Ba2Lu2AgAuSe2Te4 (Amm2)

This crystal was modelled from SrYAuSeTe2 (Cmcm) by replacing 50% of the Au by Ag in an ordered pattern, then replacing Sr by Ba, then replacing Y by Lu.

Structure relaxed by PBEsol in our DFT code. Also run on that structure: the hybrid HSE06 (our DFT code). Relaxed separately: the machine-learned potential PET-OMAD-S.

Computing times, on virtual CPUs of a shared AMD EPYC server
Method | k-points | One run
PBEsol (our DFT code) | 8×8×3 | 3.6 min on 1 CPU
r2SCAN (VASP) | 8×8×3 | not given
mTASK (VASP) | 8×8×3 | not given
HSE06 (our DFT code) | 4×4×2 | 90 s on 4 CPUs
DD-r2SCANH (VASP) | 4×4×2 | not given
PET-OMAD-S | n/a | under 1 s on 1 CPU
One run is the wall time to compute the 12-atom cell from scratch, at fixed geometry with those k-points, plus any analysis of its bands, orbitals and charges, which differs between methods. One run of DD-r2SCANH (VASP) leaves out the run for its permittivity.

Spin-orbit coupling is left out of the properties listed below, though the crystal holds Te.

data_Ba2Lu2AgAuSe2Te4
_symmetry_space_group_name_H-M 'Amm2'
_symmetry_Int_Tables_number 38
_cell_length_a 10.747
_cell_length_b 4.336
_cell_length_c 14.547
_cell_angle_alpha 90
_cell_angle_beta 90
_cell_angle_gamma 90
loop_
_atom_site_label
_atom_site_fract_x
_atom_site_fract_y
_atom_site_fract_z
Se1 0.5 0 0.9268
Se2 0 0 0.074
Ba1 0.5 0 0.2597
Ba2 0 0 0.7413
Lu1 0.2472 0 0.0003
Te1 0.2023 0 0.3582
Te2 0.2974 0 0.6418
Ag1 0.5 0 0.5276
Au1 0 0 0.4701

Ba has 2 Se at 3.26 and 6 Te at 3.50 to 3.52 Å.

Property | Method and value
Band gap (eV) | PBEsol gives 0.63, HSE06 gives 1.33
Formation energy (eV/atom) | PBEsol gives −1.298, PET-OMAD-S gives −1.203
Volume per atom (Å³) | PBEsol gives 28.24, PET-OMAD-S gives 28.56
Bulk modulus (GPa) | PET-OMAD-S gives 42
Harmonic-mean electron mass (m_e) | PBEsol gives 0.557
Harmonic-mean hole mass (m_e) | PBEsol gives 0.26

In PBEsol the gap is indirect; the valence edge is mainly Te p and Se p. mTASK in the program VASP disagrees on the band gap, giving 1.76 eV.

At 0 K, PBEsol finds a vibration that is very soft or unstable.